Relaxed structures: C4H5N3S

In C4H5N3S, every S atom was replaced by Se or Te. Each began in the structure of C4H5N3S, and the atoms and the lattice relaxed within its symmetry.

C4H5N3S (P-1), relaxed in r2SCAN+D3(BJ) (doubtful):
{"group": "P-1", "cell": {"a": 6.453, "b": 6.462, "c": 6.714, "alpha": 81.02, "beta": 80.78, "gamma": 83.3}, "sites": [["C", "2i", 0.1814, 0.8106, 0.7511], ["C", "2i", 0.2051, 0.6408, 0.2701], ["C", "2i", 0.3397, 0.9412, 0.8067], ["C", "2i", 0.4855, 0.5688, 0.7458], ["H", "2i", 0.0339, 0.8209, 0.8551], ["H", "2i", 0.1489, 0.8627, 0.5952], ["H", "2i", 0.1897, 0.4738, 0.7606], ["H", "2i", 0.3204, 0.9464, 0.9699], ["H", "2i", 0.3329, 0.0995, 0.725], ["N", "2i", 0.0238, 0.685, 0.2712], ["N", "2i", 0.2769, 0.5944, 0.7696], ["N", "2i", 0.408, 0.6169, 0.2672], ["S", "2i", 0.4026, 0.1943, 0.268]]}

C4H5N3S (P-1), relaxed in rVV10:
{"group": "P-1", "cell": {"a": 6.447, "b": 6.493, "c": 6.715, "alpha": 80.87, "beta": 79.95, "gamma": 83.75}, "sites": [["C", "2i", 0.1802, 0.8122, 0.7521], ["C", "2i", 0.2035, 0.6415, 0.2717], ["C", "2i", 0.3398, 0.9442, 0.8059], ["C", "2i", 0.4862, 0.5703, 0.7455], ["H", "2i", 0.0307, 0.8213, 0.8581], ["H", "2i", 0.1482, 0.8641, 0.5952], ["H", "2i", 0.187, 0.4743, 0.7605], ["H", "2i", 0.3181, 0.9518, 0.9702], ["H", "2i", 0.3358, 0.102, 0.7214], ["N", "2i", 0.021, 0.6879, 0.2735], ["N", "2i", 0.2755, 0.5957, 0.7702], ["N", "2i", 0.4079, 0.6156, 0.2681], ["S", "2i", 0.3987, 0.1916, 0.2682]]}

C4H5N3S (P-1), relaxed in HSE06+D3(BJ):
{"group": "P-1", "cell": {"a": 6.454, "b": 6.486, "c": 6.838, "alpha": 81.33, "beta": 81.05, "gamma": 83.32}, "sites": [["C", "2i", 0.1826, 0.8101, 0.7491], ["C", "2i", 0.2068, 0.6392, 0.2672], ["C", "2i", 0.3409, 0.9402, 0.8029], ["C", "2i", 0.4849, 0.5692, 0.7456], ["H", "2i", 0.0359, 0.8209, 0.8513], ["H", "2i", 0.1483, 0.8618, 0.5969], ["H", "2i", 0.1896, 0.4758, 0.7598], ["H", "2i", 0.3213, 0.948, 0.9625], ["H", "2i", 0.3346, 0.0972, 0.7221], ["N", "2i", 0.0264, 0.6803, 0.2672], ["N", "2i", 0.2775, 0.596, 0.7662], ["N", "2i", 0.4096, 0.6155, 0.2652], ["S", "2i", 0.4033, 0.1956, 0.2678]]}

C4H5N3Se (P-1), relaxed in r2SCAN+D3(BJ) (doubtful):
{"group": "P-1", "cell": {"a": 6.44, "b": 6.576, "c": 6.967, "alpha": 75.19, "beta": 82.78, "gamma": 84.61}, "sites": [["C", "2i", 0.0657, 0.6768, 0.1822], ["C", "2i", 0.216, 0.8121, 0.2368], ["C", "2i", 0.3557, 0.8064, 0.7211], ["C", "2i", 0.4431, 0.5008, 0.257], ["H", "2i", 0.0618, 0.706, 0.022], ["H", "2i", 0.0907, 0.3066, 0.7435], ["H", "2i", 0.1709, 0.8321, 0.3879], ["H", "2i", 0.2174, 0.9673, 0.1329], ["H", "2i", 0.4507, 0.2087, 0.7654], ["N", "2i", 0.317, 0.9846, 0.718], ["N", "2i", 0.3739, 0.6067, 0.7276], ["N", "2i", 0.4253, 0.7084, 0.2251], ["Se", "2i", 0.1779, 0.386, 0.2797]]}

C4H5N3Se (P-1), relaxed in rVV10:
{"group": "P-1", "cell": {"a": 6.478, "b": 6.591, "c": 6.98, "alpha": 73.29, "beta": 82.83, "gamma": 84.83}, "sites": [["C", "2i", 0.0621, 0.6803, 0.1799], ["C", "2i", 0.2145, 0.8128, 0.2346], ["C", "2i", 0.3573, 0.8117, 0.7187], ["C", "2i", 0.4408, 0.498, 0.2568], ["H", "2i", 0.0565, 0.7154, 0.0176], ["H", "2i", 0.0936, 0.3057, 0.7436], ["H", "2i", 0.1701, 0.8277, 0.3879], ["H", "2i", 0.2175, 0.9727, 0.1293], ["H", "2i", 0.452, 0.2088, 0.7655], ["N", "2i", 0.3174, 0.9912, 0.7143], ["N", "2i", 0.3762, 0.6104, 0.7268], ["N", "2i", 0.4236, 0.7082, 0.2236], ["Se", "2i", 0.1724, 0.3811, 0.2793]]}

C4H5N3Se (P-1), relaxed in HSE06+D3(BJ):
{"group": "P-1", "cell": {"a": 6.494, "b": 6.574, "c": 7.01, "alpha": 76.7, "beta": 83.09, "gamma": 83.96}, "sites": [["C", "2i", 0.0643, 0.6697, 0.1913], ["C", "2i", 0.2117, 0.8047, 0.2473], ["C", "2i", 0.357, 0.8076, 0.7313], ["C", "2i", 0.4422, 0.4978, 0.2562], ["H", "2i", 0.0563, 0.6996, 0.0334], ["H", "2i", 0.09, 0.3144, 0.7332], ["H", "2i", 0.1682, 0.8248, 0.3978], ["H", "2i", 0.2089, 0.9591, 0.1484], ["H", "2i", 0.4574, 0.2124, 0.764], ["N", "2i", 0.3223, 0.9849, 0.7308], ["N", "2i", 0.375, 0.6083, 0.7344], ["N", "2i", 0.4199, 0.703, 0.2321], ["Se", "2i", 0.182, 0.3829, 0.2776]]}

C4H5N3Te (P-1), relaxed in rVV10:
{"group": "P-1", "cell": {"a": 6.46, "b": 6.815, "c": 7.393, "alpha": 66.9, "beta": 85.53, "gamma": 84.95}, "sites": [["C", "2i", 0.0735, 0.7429, 0.1539], ["C", "2i", 0.2453, 0.831, 0.2245], ["C", "2i", 0.3627, 0.8146, 0.7052], ["C", "2i", 0.4473, 0.4995, 0.2605], ["H", "2i", 0.0768, 0.7958, 0.9938], ["H", "2i", 0.0788, 0.2189, 0.7885], ["H", "2i", 0.205, 0.825, 0.3742], ["H", "2i", 0.2681, 0.9983, 0.1273], ["H", "2i", 0.4266, 0.2249, 0.7567], ["N", "2i", 0.3294, 0.9916, 0.6955], ["N", "2i", 0.373, 0.6174, 0.7178], ["N", "2i", 0.4437, 0.707, 0.2264], ["Te", "2i", 0.1375, 0.3972, 0.2769]]}

C4H5N3Te (P-1), relaxed in HSE06+D3(BJ):
{"group": "P-1", "cell": {"a": 6.426, "b": 6.775, "c": 7.422, "alpha": 68.12, "beta": 85.69, "gamma": 84.63}, "sites": [["C", "2i", 0.0709, 0.7355, 0.1638], ["C", "2i", 0.2398, 0.8266, 0.234], ["C", "2i", 0.362, 0.8043, 0.7152], ["C", "2i", 0.4479, 0.5039, 0.2597], ["H", "2i", 0.0713, 0.7902, 0.0065], ["H", "2i", 0.0814, 0.2299, 0.777], ["H", "2i", 0.1993, 0.8214, 0.3813], ["H", "2i", 0.2577, 0.9925, 0.1402], ["H", "2i", 0.4326, 0.221, 0.7552], ["N", "2i", 0.3338, 0.9784, 0.71], ["N", "2i", 0.3715, 0.6091, 0.7228], ["N", "2i", 0.4389, 0.7077, 0.2329], ["Te", "2i", 0.145, 0.3997, 0.2733]]}

C4H5N3Se (P-1), held on the lattice of C4H5N3S, relaxed in r2SCAN+D3(BJ) (doubtful):
{"group": "P-1", "cell": {"a": 6.448, "b": 6.473, "c": 6.704, "alpha": 80.98, "beta": 81.34, "gamma": 83.33}, "sites": [["C", "2i", 0.1794, 0.7981, 0.7601], ["C", "2i", 0.2041, 0.6501, 0.2779], ["C", "2i", 0.3289, 0.9368, 0.8167], ["C", "2i", 0.4882, 0.5572, 0.744], ["H", "2i", 0.0331, 0.8004, 0.8653], ["H", "2i", 0.1418, 0.8512, 0.6054], ["H", "2i", 0.1925, 0.4638, 0.764], ["H", "2i", 0.3095, 0.0961, 0.7395], ["H", "2i", 0.3165, 0.9356, 0.9801], ["N", "2i", 0.0218, 0.6889, 0.282], ["N", "2i", 0.2801, 0.584, 0.7733], ["N", "2i", 0.4074, 0.6286, 0.2709], ["Se", "2i", 0.3884, 0.1869, 0.2753]]}

C4H5N3Se (P-1), held on the lattice of C4H5N3S, relaxed in rVV10:
{"group": "P-1", "cell": {"a": 6.448, "b": 6.493, "c": 6.715, "alpha": 80.87, "beta": 79.95, "gamma": 83.74}, "sites": [["C", "2i", 0.1761, 0.7967, 0.7638], ["C", "2i", 0.2024, 0.6519, 0.2809], ["C", "2i", 0.3251, 0.9386, 0.818], ["C", "2i", 0.4879, 0.5563, 0.7448], ["H", "2i", 0.027, 0.7973, 0.8715], ["H", "2i", 0.1402, 0.8492, 0.6083], ["H", "2i", 0.1891, 0.4616, 0.7651], ["H", "2i", 0.3081, 0.0972, 0.7375], ["H", "2i", 0.3092, 0.9403, 0.9825], ["N", "2i", 0.0185, 0.6919, 0.2876], ["N", "2i", 0.2776, 0.5824, 0.7762], ["N", "2i", 0.4075, 0.6298, 0.2709], ["Se", "2i", 0.3851, 0.1842, 0.2752]]}

C4H5N3Se (P-1), held on the lattice of C4H5N3S, relaxed in HSE06+D3(BJ):
{"group": "P-1", "cell": {"a": 6.451, "b": 6.504, "c": 6.82, "alpha": 81.26, "beta": 82.19, "gamma": 83.33}, "sites": [["C", "2i", 0.1823, 0.7961, 0.756], ["C", "2i", 0.2033, 0.6485, 0.274], ["C", "2i", 0.3311, 0.9347, 0.8121], ["C", "2i", 0.4898, 0.5573, 0.7436], ["H", "2i", 0.037, 0.7987, 0.8581], ["H", "2i", 0.1432, 0.8484, 0.6042], ["H", "2i", 0.1955, 0.4644, 0.7628], ["H", "2i", 0.3103, 0.0928, 0.736], ["H", "2i", 0.3189, 0.9353, 0.9723], ["N", "2i", 0.0221, 0.6848, 0.2763], ["N", "2i", 0.2832, 0.5845, 0.7693], ["N", "2i", 0.4063, 0.6272, 0.2689], ["Se", "2i", 0.3887, 0.188, 0.2749]]}
